Relaxed structures: Pd7Au5

Films of Pd7Au5 with (100) faces were cut to different thicknesses. Each has the bulk's composition, and bare surfaces. Indices refer to the conventional cell of the ordered crystal (C2/m). On the hexagonal axes of the simpler crystal in which Pd and Au aren't told apart, (100) is of the type {10-12}. The in-plane lattice was held at the bulk's, and all atoms relaxed.

Pd7Au5 (C2/m), relaxed in PBEsol:
{"group": "C2/m", "cell": {"a": 14.48, "b": 2.803, "c": 10.41, "beta": 117.78}, "sites": [["Au", "2d", 0, 0.5, 0.5], ["Au", "4i", 0.1643, 0.5, 0.9971], ["Au", "4i", 0.1954, 0, 0.2537], ["Pd", "2a", 0, 0, 0], ["Pd", "4i", 0.0282, 0.5, 0.2502], ["Pd", "4i", 0.1374, 0, 0.7481], ["Pd", "4i", 0.1659, 0, 0.4981]]}

The (100) surface of Pd7Au5 (C2/m), 6.4 Å film, relaxed in r2SCAN:
12
Lattice="10.5093 0 0 0 2.83 0 0 0 18.0063" pbc="T T F"
Au 4.709 1.415 6.536
Au 2.21 0 6.796
Pd 7.507 1.415 6.915
Pd 10.338 1.415 7.224
Pd 5.847 0 8.652
Au 8.662 0 9.003
Pd 3.407 1.415 9.003
Pd 0.967 0 9.355
Pd 6.985 1.415 10.783
Pd 9.817 1.415 11.091
Au 4.604 0 11.21
Au 2.105 1.415 11.47

The (100) surface of Pd7Au5 (C2/m), 6.4 Å film, relaxed in PBEsol:
12
Lattice="10.4103 0 0 0 2.8028 0 0 0 18.0063" pbc="T T F"
Au 4.663 1.401 6.553
Au 2.192 0 6.816
Pd 7.431 1.401 6.936
Pd 10.237 1.401 7.241
Pd 5.789 0 8.657
Au 8.58 0 9.003
Pd 3.375 1.401 9.003
Pd 0.961 0 9.35
Pd 6.923 1.401 10.766
Pd 9.729 1.401 11.07
Au 4.557 0 11.19
Au 2.087 1.401 11.453

The (100) surface of Pd7Au5 (C2/m), 12.8 Å film, relaxed in r2SCAN:
24
Lattice="10.5093 0 0 0 2.83 0 0 0 24.4118" pbc="T T F"
Au 4.718 1.415 6.501
Au 2.213 0 6.766
Pd 7.515 1.415 6.89
Pd 10.351 1.415 7.205
Pd 5.848 0 8.624
Au 8.683 0 8.974
Pd 3.379 1.415 8.964
Pd 0.972 0 9.343
Pd 6.991 1.415 10.753
Au 4.551 0 11.095
Pd 9.809 1.415 11.122
Au 2.069 1.415 11.497
Au 8.152 0 12.915
Pd 0.412 0 13.29
Au 5.67 1.415 13.317
Pd 3.23 0 13.659
Pd 9.249 1.415 15.068
Pd 6.842 0 15.448
Au 1.538 1.415 15.438
Pd 4.373 1.415 15.788
Pd 10.379 0 17.207
Pd 2.706 0 17.521
Au 8.008 1.415 17.646
Au 5.503 0 17.911

The (100) surface of Pd7Au5 (C2/m), 12.8 Å film, relaxed in PBEsol:
24
Lattice="10.4103 0 0 0 2.8028 0 0 0 24.4118" pbc="T T F"
Au 4.676 1.401 6.547
Au 2.2 0 6.815
Pd 7.445 1.401 6.944
Pd 10.255 1.401 7.255
Pd 5.792 0 8.656
Au 8.605 0 9.006
Pd 3.352 1.401 8.989
Pd 0.969 0 9.368
Pd 6.927 1.401 10.763
Au 4.509 0 11.108
Pd 9.72 1.401 11.134
Au 2.055 1.401 11.504
Au 8.07 0 12.908
Pd 0.405 0 13.277
Au 5.616 1.401 13.304
Pd 3.198 0 13.649
Pd 9.156 1.401 15.044
Pd 6.772 0 15.422
Au 1.519 1.401 15.406
Pd 4.332 1.401 15.756
Pd 10.28 0 17.157
Pd 2.68 0 17.468
Au 7.925 1.401 17.597
Au 5.449 0 17.865

The (100) surface of Pd7Au5 (C2/m), 19.2 Å film, relaxed in r2SCAN:
36
Lattice="10.5093 0 0 0 2.83 0 0 0 30.8174" pbc="T T F"
Au 4.722 1.415 6.472
Au 2.215 0 6.739
Pd 7.515 1.415 6.862
Pd 10.351 1.415 7.178
Pd 5.85 0 8.595
Au 8.684 0 8.947
Pd 3.379 1.415 8.932
Pd 0.973 0 9.315
Pd 6.99 1.415 10.727
Au 4.551 0 11.06
Pd 9.812 1.415 11.096
Au 2.07 1.415 11.471
Au 8.153 0 12.887
Pd 0.412 0 13.265
Au 5.661 1.415 13.285
Pd 3.232 0 13.631
Pd 9.254 1.415 15.047
Pd 6.814 0 15.409
Au 1.559 1.415 15.409
Pd 4.374 1.415 15.771
Pd 10.396 0 17.187
Au 7.967 1.415 17.533
Pd 2.707 0 17.553
Au 5.475 0 17.931
Au 1.049 1.415 19.346
Pd 3.816 1.415 19.721
Au 9.077 0 19.757
Pd 6.638 1.415 20.09
Pd 2.146 0 21.503
Au 4.944 0 21.871
Pd 10.249 1.415 21.885
Pd 7.778 0 22.223
Pd 3.277 1.415 23.639
Pd 6.113 1.415 23.955
Au 0.904 0 24.078
Au 8.906 1.415 24.346

The (100) surface of Pd7Au5 (C2/m), 19.2 Å film, relaxed in PBEsol:
36
Lattice="10.4103 0 0 0 2.8028 0 0 0 30.8174" pbc="T T F"
Au 4.688 1.401 6.541
Au 2.211 0 6.811
Pd 7.455 1.401 6.94
Pd 10.265 1.401 7.253
Pd 5.804 0 8.65
Au 8.616 0 9.003
Pd 3.363 1.401 8.985
Pd 0.981 0 9.364
Pd 6.936 1.401 10.761
Au 4.517 0 11.101
Pd 9.732 1.401 11.133
Au 2.062 1.401 11.505
Au 8.078 0 12.905
Pd 0.412 0 13.283
Au 5.615 1.401 13.299
Pd 3.205 0 13.649
Pd 9.165 1.401 15.05
Pd 6.75 0 15.409
Au 1.545 1.401 15.409
Pd 4.334 1.401 15.767
Pd 10.295 0 17.168
Pd 2.678 0 17.534
Au 7.885 1.401 17.519
Au 5.422 0 17.912
Au 1.027 1.401 19.312
Au 8.983 0 19.716
Pd 3.768 1.401 19.684
Pd 6.564 1.401 20.056
Pd 2.108 0 21.453
Au 4.884 0 21.814
Pd 10.137 1.401 21.832
Pd 7.695 0 22.167
Pd 3.234 1.401 23.564
Pd 6.044 1.401 23.878
Au 0.878 0 24.006
Au 8.811 1.401 24.277
